Relaxed structures: Nb5C2N3

In Nb5C2N3 at 8 GPa, every Nb atom was replaced by V or Ta. Each began in the structure of Nb5C2N3, and the atoms and the lattice relaxed at 8 GPa within its symmetry.

V5C2N3 (R-3m), at 8 GPa, relaxed in PBEsol (Quantum ESPRESSO):
{"group": "R-3m", "cell": {"a": 2.866, "c": 35.337}, "sites": [["C", "6c", 0, 0, 0.4002], ["N", "3a", 0, 0, 0], ["N", "6c", 0, 0, 0.1998], ["V", "3b", 0, 0, 0.5], ["V", "6c", 0, 0, 0.0987], ["V", "6c", 0, 0, 0.2986]]}

Ta5C2N3 (R-3m), at 8 GPa, relaxed in PBEsol (Quantum ESPRESSO):
{"group": "R-3m", "cell": {"a": 3.089, "c": 37.97}, "sites": [["C", "6c", 0, 0, 0.4003], ["N", "3a", 0, 0, 0], ["N", "6c", 0, 0, 0.1997], ["Ta", "3b", 0, 0, 0.5], ["Ta", "6c", 0, 0, 0.0988], ["Ta", "6c", 0, 0, 0.2982]]}
